Relaxed structures: AuCu5Sn6

In AuCu5Sn6, every Au atom was replaced by Pd or Ag. Each began in the structure of AuCu5Sn6, and the atoms and the lattice relaxed within its symmetry.

AuCu5Sn6 (P-3m1), relaxed in AM05 (VASP):
{"group": "P-3m1", "cell": {"a": 4.152, "c": 15.214}, "sites": [["Au", "1a", 0, 0, 0], ["Cu", "1b", 0, 0, 0.5], ["Cu", "2c", 0, 0, 0.1748], ["Cu", "2c", 0, 0, 0.3373], ["Sn", "2d", "1/3", "2/3", 0.0955], ["Sn", "2d", "1/3", "2/3", 0.4186], ["Sn", "2d", "1/3", "2/3", 0.7438]]}

PdCu5Sn6 (P-3m1), relaxed in PBEsol (GPAW):
{"group": "P-3m1", "cell": {"a": 4.094, "c": 15.278}, "sites": [["Cu", "1b", 0, 0, 0.5], ["Cu", "2c", 0, 0, 0.1727], ["Cu", "2c", 0, 0, 0.3361], ["Pd", "1a", 0, 0, 0], ["Sn", "2d", "1/3", "2/3", 0.0879], ["Sn", "2d", "1/3", "2/3", 0.4176], ["Sn", "2d", "1/3", "2/3", 0.7463]]}

PdCu5Sn6 (P-3m1), relaxed in AM05 (VASP):
{"group": "P-3m1", "cell": {"a": 4.095, "c": 15.246}, "sites": [["Cu", "1b", 0, 0, 0.5], ["Cu", "2c", 0, 0, 0.1726], ["Cu", "2c", 0, 0, 0.3361], ["Pd", "1a", 0, 0, 0], ["Sn", "2d", "1/3", "2/3", 0.0876], ["Sn", "2d", "1/3", "2/3", 0.4176], ["Sn", "2d", "1/3", "2/3", 0.7464]]}

AgCu5Sn6 (P-3m1), relaxed in r2SCAN (VASP):
{"group": "P-3m1", "cell": {"a": 4.172, "c": 15.42}, "sites": [["Ag", "1a", 0, 0, 0], ["Cu", "1b", 0, 0, 0.5], ["Cu", "2c", 0, 0, 0.176], ["Cu", "2c", 0, 0, 0.3383], ["Sn", "2d", "1/3", "2/3", 0.0996], ["Sn", "2d", "1/3", "2/3", 0.4192], ["Sn", "2d", "1/3", "2/3", 0.7438]]}

AgCu5Sn6 (P-3m1), relaxed in PBEsol (GPAW):
{"group": "P-3m1", "cell": {"a": 4.144, "c": 15.301}, "sites": [["Ag", "1a", 0, 0, 0], ["Cu", "1b", 0, 0, 0.5], ["Cu", "2c", 0, 0, 0.1752], ["Cu", "2c", 0, 0, 0.3378], ["Sn", "2d", "1/3", "2/3", 0.0978], ["Sn", "2d", "1/3", "2/3", 0.4189], ["Sn", "2d", "1/3", "2/3", 0.744]]}

AgCu5Sn6 (P-3m1), relaxed in AM05 (VASP):
{"group": "P-3m1", "cell": {"a": 4.148, "c": 15.263}, "sites": [["Ag", "1a", 0, 0, 0], ["Cu", "1b", 0, 0, 0.5], ["Cu", "2c", 0, 0, 0.1753], ["Cu", "2c", 0, 0, 0.3378], ["Sn", "2d", "1/3", "2/3", 0.098], ["Sn", "2d", "1/3", "2/3", 0.419], ["Sn", "2d", "1/3", "2/3", 0.7438]]}
